Zn2Sn2AsP2Sb (P1)

This crystal was modelled from Zn2Sn2As3Sb (C2) by replacing 66.7% of the As by P in an ordered pattern.

Method
We optimised the atoms and lattice with plane-wave r2SCAN in VASP. We then ran the hybrid HSE06 (VASP) on the result. For comparison we relaxed it with PBEsol (VASP).

Computing times, on virtual CPUs of a shared Intel Xeon server
Method | k-points | One run
r2SCAN (VASP) | 7×7×6 | not given
r2SCAN (GPAW) | 7×7×6 | 17 min on 8 CPUs
PBEsol (VASP) | 7×7×6 | not given
TASK (GPAW) | 7×7×6 | 13 min on 8 CPUs
HSE06 (VASP) | 6×6×6 | not given
One run is the wall time to compute the 8-atom cell from scratch, at fixed geometry with those k-points, plus any analysis of its bands, orbitals and charges, which differs between methods. HSE06 (VASP) takes its exact exchange from every second k-point along each axis.

Spin-orbit coupling is left out of the properties listed below, though the crystal holds Sb. The formation energy's elemental references include orthorhombic P.

Properties
Property | r2SCAN | HSE06 | PBEsol
Band gap (eV) | 0.50 | 0.87 | 0.13
Formation energy (eV/atom) | −0.203 | n/a | −0.113
Volume per atom (Å³) | 25.28 | n/a | 24.95
Harmonic-mean electron mass (m_e) | 0.051 | n/a | n/a
Harmonic-mean hole mass (m_e) | 0.11 | n/a | n/a

In r2SCAN the gap is direct.

Stability
At 0 K, the machine-learned potential PET-MAD-S 1.6 finds no imaginary vibration in a supercell of 64 atoms.

Structure
The crystal is triclinic (P1). Its primitive cell in POSCAR format:
Zn2Sn2AsP2Sb
1.0
0.0021 -5.8741 -0.0002
-2.6167 0.0011 5.259
-6.5523 -2.9347 0.0116
Zn P As Sn Sb
2 2 1 2 1
Direct
0.1355 0.8498 0.7388
0.853 0.1362 0.2621
0.7854 0.5018 0.0001
0.5151 0.7686 0.5002
0.0153 0.2282 0.4996
0.6541 0.3972 0.7441
0.406 0.6158 0.2552
0.2315 0.0023 0.9999

Zn has 1 As at 2.49 to 2.50, 2 P at 2.37 to 2.40 and 1 Sb at 2.62 to 2.63 Å; Sn has 1 As at 2.64, 2 P at 2.54 to 2.56 and 1 Sb at 2.78 Å.